Mg6As2PBr3 (R32)

This crystal was derived from Mg2PCl (P3m1; itself made from CdS by substitution) by replacing Cl by Br, then replacing 66.7% of the P by As in an ordered pattern.

Method
Structure relaxed by PBEsol in the program VASP. Also run on that structure: the hybrid HSE06@PBE (GPAW). Relaxed separately: the machine-learned potential PET-OMAD-S and TPSS (VASP).

Computing times, on virtual CPUs of a shared server
Method | k-points | One run
PBEsol (VASP) | 4×4×4 | not given
TPSS (VASP) | 4×4×4 | not given
HSE06@PBE (GPAW) | 3×3×3 | 3.2 min on 4 CPUs
PET-OMAD-S | n/a | under 1 s on 1 CPU
One run is the wall time to compute the 12-atom cell from scratch, at fixed geometry with those k-points, plus any analysis of its bands, orbitals and charges, which differs between methods.

The formation energy's elemental references include the Br2 molecule and orthorhombic P.

Structure
data_Mg6As2PBr3
_symmetry_space_group_name_H-M 'R32'
_symmetry_Int_Tables_number 155
_cell_length_a 8.038
_cell_length_b 8.038
_cell_length_c 16.194
_cell_angle_alpha 90
_cell_angle_beta 90
_cell_angle_gamma 120
loop_
_atom_site_label
_atom_site_fract_x
_atom_site_fract_y
_atom_site_fract_z
Mg1 0 0 0.1628
Mg2 0 0 0.5
Mg3 0 0.6731 0
As1 0 0 0.3333
P1 0 0 0
Br1 0 0.663 0.5

Properties
Property | PBEsol | HSE06@PBE | PET-OMAD-S | TPSS
Band gap (eV) | 0.60 | 1.41 | n/a | 0.82
Formation energy (eV/atom) | −0.776 | n/a | −0.775 | −0.811
Volume per atom (Å³) | 25.17 | n/a | 25.15 | 25.84
Bulk modulus (GPa) | 44 | n/a | 44 | n/a
Harmonic-mean electron mass (m_e) | 0.201 | n/a | n/a | 0.229
Harmonic-mean hole mass (m_e) | 0.49 | n/a | n/a | 0.55

In PBEsol the gap is direct in this ordered cell; the valence edge is mainly As p and P p; the conduction edge is mainly Mg s.

Stability
At 0 K, PBEsol finds no imaginary vibration at the zone centre.